Relaxed structures: Zr4HfTaMo2C8

Biaxial strain was applied to Zr4HfTaMo2C8 in the (001) plane. Positive strain is tensile. Indices refer to the conventional cell of the ordered crystal (C2/m). The atoms and the rest of the lattice relaxed, so that the only stress is the imposed one.

Zr4HfTaMo2C8 (C2/m), -2% biaxial strain in the (001) plane, relaxed in r2SCAN (VASP):
{"group": "C2/m", "cell": {"a": 10.967, "b": 6.326, "c": 6.483, "beta": 124.35}, "sites": [["C", "4i", 0.2454, 0, 0.7349], ["C", "4i", 0.2485, 0.5, 0.7374], ["C", "8j", 0.0048, 0.2466, 0.2612], ["Hf", "2d", 0, 0.5, 0.5], ["Mo", "4f", 0.25, 0.25, 0.5], ["Ta", "2c", 0, 0, 0.5], ["Zr", "2a", 0, 0, 0], ["Zr", "2b", 0, 0.5, 0], ["Zr", "4e", 0.25, 0.25, 0]]}

Zr4HfTaMo2C8 (C2/m), -2% biaxial strain in the (001) plane, relaxed in PBEsol (VASP):
{"group": "C2/m", "cell": {"a": 10.882, "b": 6.278, "c": 6.441, "beta": 124.31}, "sites": [["C", "4i", 0.2457, 0.5, 0.7347], ["C", "4i", 0.2487, 0, 0.7371], ["C", "8j", 0.0052, 0.2534, 0.2613], ["Hf", "2c", 0, 0, 0.5], ["Mo", "4f", 0.25, 0.25, 0.5], ["Ta", "2d", 0, 0.5, 0.5], ["Zr", "2a", 0, 0, 0], ["Zr", "2b", 0, 0.5, 0], ["Zr", "4e", 0.25, 0.25, 0]]}

Zr4HfTaMo2C8 (C2/m), -1% biaxial strain in the (001) plane, relaxed in r2SCAN (VASP):
{"group": "C2/m", "cell": {"a": 11.079, "b": 6.39, "c": 6.477, "beta": 124.78}, "sites": [["C", "4i", 0.2453, 0, 0.7349], ["C", "4i", 0.2485, 0.5, 0.7374], ["C", "8j", 0.0047, 0.2465, 0.2612], ["Hf", "2d", 0, 0.5, 0.5], ["Mo", "4f", 0.25, 0.25, 0.5], ["Ta", "2c", 0, 0, 0.5], ["Zr", "2a", 0, 0, 0], ["Zr", "2b", 0, 0.5, 0], ["Zr", "4e", 0.25, 0.25, 0]]}

Zr4HfTaMo2C8 (C2/m), -1% biaxial strain in the (001) plane, relaxed in PBEsol (VASP):
{"group": "C2/m", "cell": {"a": 10.993, "b": 6.342, "c": 6.432, "beta": 124.76}, "sites": [["C", "4i", 0.2456, 0.5, 0.7347], ["C", "4i", 0.2487, 0, 0.7371], ["C", "8j", 0.0051, 0.2535, 0.2613], ["Hf", "2c", 0, 0, 0.5], ["Mo", "4f", 0.25, 0.25, 0.5], ["Ta", "2d", 0, 0.5, 0.5], ["Zr", "2a", 0, 0, 0], ["Zr", "2b", 0, 0.5, 0], ["Zr", "4e", 0.25, 0.25, 0]]}

Zr4HfTaMo2C8 (C2/m), +1% biaxial strain in the (001) plane, relaxed in r2SCAN (VASP):
{"group": "C2/m", "cell": {"a": 11.168, "b": 6.52, "c": 6.467, "beta": 124.65}, "sites": [["C", "4i", 0.2451, 0, 0.2554], ["C", "4i", 0.2484, 0.5, 0.2596], ["C", "8j", 0.0044, 0.2463, 0.2476], ["Hf", "2b", 0, 0.5, 0], ["Mo", "4f", 0.25, 0.25, 0.5], ["Ta", "2a", 0, 0, 0], ["Zr", "2c", 0, 0, 0.5], ["Zr", "2d", 0, 0.5, 0.5], ["Zr", "4e", 0.25, 0.25, 0]]}

Zr4HfTaMo2C8 (C2/m), +1% biaxial strain in the (001) plane, relaxed in PBEsol (VASP):
{"group": "C2/m", "cell": {"a": 11.079, "b": 6.47, "c": 6.417, "beta": 124.65}, "sites": [["C", "4i", 0.2454, 0, 0.2562], ["C", "4i", 0.2486, 0.5, 0.2603], ["C", "8j", 0.005, 0.2464, 0.2486], ["Hf", "2b", 0, 0.5, 0], ["Mo", "4f", 0.25, 0.25, 0.5], ["Ta", "2a", 0, 0, 0], ["Zr", "2c", 0, 0, 0.5], ["Zr", "2d", 0, 0.5, 0.5], ["Zr", "4e", 0.25, 0.25, 0]]}

Zr4HfTaMo2C8 (C2/m), +2% biaxial strain in the (001) plane, relaxed in r2SCAN (VASP):
{"group": "C2/m", "cell": {"a": 11.123, "b": 6.584, "c": 6.463, "beta": 123.93}, "sites": [["C", "4i", 0.245, 0, 0.2551], ["C", "4i", 0.2484, 0.5, 0.2596], ["C", "8j", 0.0043, 0.2462, 0.2473], ["Hf", "2b", 0, 0.5, 0], ["Mo", "4f", 0.25, 0.25, 0.5], ["Ta", "2a", 0, 0, 0], ["Zr", "2c", 0, 0, 0.5], ["Zr", "2d", 0, 0.5, 0.5], ["Zr", "4e", 0.25, 0.25, 0]]}

Zr4HfTaMo2C8 (C2/m), +2% biaxial strain in the (001) plane, relaxed in PBEsol (VASP):
{"group": "C2/m", "cell": {"a": 11.029, "b": 6.535, "c": 6.411, "beta": 123.9}, "sites": [["C", "4i", 0.2453, 0, 0.256], ["C", "4i", 0.2486, 0.5, 0.2603], ["C", "8j", 0.0049, 0.2463, 0.2484], ["Hf", "2b", 0, 0.5, 0], ["Mo", "4f", 0.25, 0.25, 0.5], ["Ta", "2a", 0, 0, 0], ["Zr", "2c", 0, 0, 0.5], ["Zr", "2d", 0, 0.5, 0.5], ["Zr", "4e", 0.25, 0.25, 0]]}

Zr4HfTaMo2C8 (C2/m), +2% biaxial strain in the (001) plane, other dimensions held, relaxed in r2SCAN (VASP):
{"group": "C2/m", "cell": {"a": 11.239, "b": 6.584, "c": 6.515, "beta": 124.47}, "sites": [["C", "4i", 0.245, 0, 0.2552], ["C", "4i", 0.2484, 0.5, 0.2596], ["C", "8j", 0.0043, 0.2462, 0.2473], ["Hf", "2b", 0, 0.5, 0], ["Mo", "4f", 0.25, 0.25, 0.5], ["Ta", "2a", 0, 0, 0], ["Zr", "2c", 0, 0, 0.5], ["Zr", "2d", 0, 0.5, 0.5], ["Zr", "4e", 0.25, 0.25, 0]]}

Zr4HfTaMo2C8 (C2/m), +2% biaxial strain in the (001) plane, other dimensions held, relaxed in PBEsol (VASP):
{"group": "C2/m", "cell": {"a": 11.155, "b": 6.535, "c": 6.467, "beta": 124.5}, "sites": [["C", "4i", 0.2452, 0, 0.256], ["C", "4i", 0.2486, 0.5, 0.2604], ["C", "8j", 0.0049, 0.2462, 0.2483], ["Hf", "2b", 0, 0.5, 0], ["Mo", "4f", 0.25, 0.25, 0.5], ["Ta", "2a", 0, 0, 0], ["Zr", "2c", 0, 0, 0.5], ["Zr", "2d", 0, 0.5, 0.5], ["Zr", "4e", 0.25, 0.25, 0]]}
